Crystal record: SrRh2Sn2 (I4/mmm)

SrRh2Sn2 was modelled from SrAg2Sn2 (I4/mmm) by replacing Ag by Rh.

The geometry is from r2SCAN (our DFT code, 500 eV cutoff) under symmetry constraints. Values from PBEsol (our DFT code) follow a separate relaxation.

Computing times, on virtual CPUs of a shared AMD EPYC server
Method | k-points | One run
r2SCAN (our DFT code) | 8×8×8 | 41 s on 1 CPU
PBEsol (our DFT code) | 8×8×8 | 19 s on 1 CPU
r2SCAN+SOC (our DFT code) | 8×8×8 | 78 s on 1 CPU
TM (VASP) | 8×8×8 | not given
HSE06 (our DFT code) | 7×7×7 | 49 s on 4 CPUs
PBEsol+DMFT (w2dynamics) | 8×8×8 | not given
One run is the wall time to compute the 5-atom cell from scratch, at fixed geometry with those k-points, plus any analysis of its bands, orbitals and charges, which differs between methods. DMFT's k-points and times are for primitive cells, which can have fewer atoms, and one run covers its bands and all the iterations of its loop.

The plasma energy is the unscreened one, from the bands' slopes on the Fermi surface, which was sampled on a fine grid of its own, and not on the k-mesh. It is not the plasmon's energy, which is shifted by transitions between bands. Among metals that have been measured, Drude fits to optical data mostly come within 10% of such values for simple and noble metals. They are up to about 40% lower for transition metals and their compounds, and lower still for strongly correlated ones. The mean over directions is a root mean square. The resistivity is only the part that phonons cause in a perfect, ordered crystal, by the Boltzmann equation with harmonic phonons and no thermal expansion. In tests, half of 74 compounds measured 1.1 to 2 times r2SCAN's value, or 1.2 to 2.1 times PBEsol's, in part from their defects. A quarter measured more, carbides often several times as much, and a few about a third less than was computed. The mean over directions is the inverse of the mean conductivity, and is near a polycrystal's value.

Property | Method and value
Formation energy (eV/atom) | r2SCAN gives −0.674, PBEsol gives −0.620
Volume per atom (Å³) | r2SCAN gives 22.69, PBEsol gives 22.11
Resistivity from phonons at 300 K (mean over directions), in μΩ cm | r2SCAN gives 17.7, PBEsol gives 19.1
Drude plasma energy (mean over directions), in eV | r2SCAN gives 3.89, PBEsol gives 3.83

It has no band gap in r2SCAN. It has none in HSE06 either. Local-orbital rev-vdW-DF2 in the program CP2K disagrees on the formation energy, giving −0.356 eV/atom. Dynamical mean-field theory (PBEsol+DMFT in w2dynamics; U = 4.5 eV and J = 0.67 eV on Rh d) describes the paramagnet at 600 K. Such results depend on U and J. The paramagnet is a Fermi liquid. It has a mass enhancement of 1.1 and no large unscreened d moment.

At 0 K, r2SCAN finds no imaginary vibration in a supercell of 135 atoms, though the machine-learned potential PET-OMAD-S finds a vibration that is very soft or unstable.

The crystal is tetragonal (I4/mmm). Its primitive cell in JSON:
{"lattice_angstrom": [[0.0, -4.4418, 0.0], [-4.4418, 0.0, 0.0], [2.2209, -2.2209, -5.7497]], "species": ["Sr", "Rh", "Rh", "Sn", "Sn"], "fractional": [[0.0, 0.0, 0.0], [0.75, 0.75, 0.5], [0.25, 0.25, 0.5], [0.3676, 0.6324, 0.2649], [0.6324, 0.3676, 0.7351]]}